Trigonal Co9Al2Ge from first principles

Co9Al2Ge was derived from Ni9Al2Ge (P-3m1; itself made from Ni3Al by substitution) by replacing Ni by Co.

PBEsol: plane-wave DFT (VASP), gave the structure
SevenNet-l3i5: machine-learned potential, relaxed for itself

Computing times, on virtual CPUs of a shared server
Method | k-points | One run
PBEsol (VASP) | 8×8×6 | 3.3 min on 4 CPUs
SevenNet-l3i5 | n/a | 1.1 s on 1 CPU
One run is the wall time to compute the 12-atom cell from scratch, at fixed geometry with those k-points, plus any analysis of its bands, orbitals and charges, which differs between methods.

The density of states is a broadened average over interpolated bands, and can be 20% or more from the value at the Fermi level itself. The spins were started parallel, and another order may lie lower.

Formation energy (eV/atom): PBEsol gives −0.151, SevenNet-l3i5 gives −0.195
Spin moment per atom (μB): PBEsol gives 0.89
Volume per atom (Å³): PBEsol gives 10.95, SevenNet-l3i5 gives 11.41
Bulk modulus (GPa): SevenNet-l3i5 gives 158
Density of states within 0.4 eV of E_F (states/eV per atom): PBEsol gives 1.48

It has no band gap in PBEsol, and the states at the Fermi level are mainly Co d.

At 0 K, SevenNet-l3i5 finds no imaginary vibration in a supercell of 48 atoms.

The crystal is trigonal, P-3m1 (No. 164), with a = 4.984 Å, c = 6.105 Å. Its sites are Al 2d (2/3, 1/3, 0.338); Co 3e (0, 1/2, 0), 6i (0.1663, 0.3325, 0.332); Ge 1a (0, 0, 0).